Relaxed structures: BaSrLiReO6

In BaSrLiReO6, one Re atom in 4 was replaced by Mo, Tc or W. All runs used one cell of 40 atoms, in which the atoms and the lattice relaxed.

Mo substituting for Re in BaSrLiReO6 (F-43m), 1 in 4, relaxed in PBE (VASP):
{"group": "P-43m", "cell": {"a": 8.082}, "sites": [["Ba", "4e", 0.251, 0.251, 0.251], ["Li", "1a", 0, 0, 0], ["Li", "3c", 0, 0.5, 0.5], ["Mo", "1b", 0.5, 0.5, 0.5], ["O", "6f", 0, 0, 0.265], ["O", "6g", 0.2611, 0.5, 0.5], ["O", "12h", 0, 0.2355, 0.5], ["Re", "3d", 0, 0, 0.5], ["Sr", "4e", 0.2551, 0.2551, 0.7449]]}

Tc substituting for Re in BaSrLiReO6 (F-43m), 1 in 4, relaxed in PBE (VASP):
{"group": "P-43m", "cell": {"a": 8.063}, "sites": [["Ba", "4e", 0.251, 0.251, 0.251], ["Li", "1a", 0, 0, 0], ["Li", "3c", 0, 0.5, 0.5], ["O", "6f", 0, 0, 0.2643], ["O", "6g", 0.266, 0.5, 0.5], ["O", "12h", 0, 0.2362, 0.5], ["Re", "3d", 0, 0, 0.5], ["Sr", "4e", 0.2509, 0.2509, 0.7491], ["Tc", "1b", 0.5, 0.5, 0.5]]}

W substituting for Re in BaSrLiReO6 (F-43m), 1 in 4, relaxed in PBE (VASP):
{"group": "P-43m", "cell": {"a": 8.089}, "sites": [["Ba", "4e", 0.2504, 0.2504, 0.2504], ["Li", "1a", 0, 0, 0], ["Li", "3c", 0, 0.5, 0.5], ["O", "6f", 0, 0, 0.265], ["O", "6g", 0.2604, 0.5, 0.5], ["O", "12h", 0, 0.2352, 0.5], ["Re", "3d", 0, 0, 0.5], ["Sr", "4e", 0.2544, 0.2544, 0.7456], ["W", "1b", 0.5, 0.5, 0.5]]}
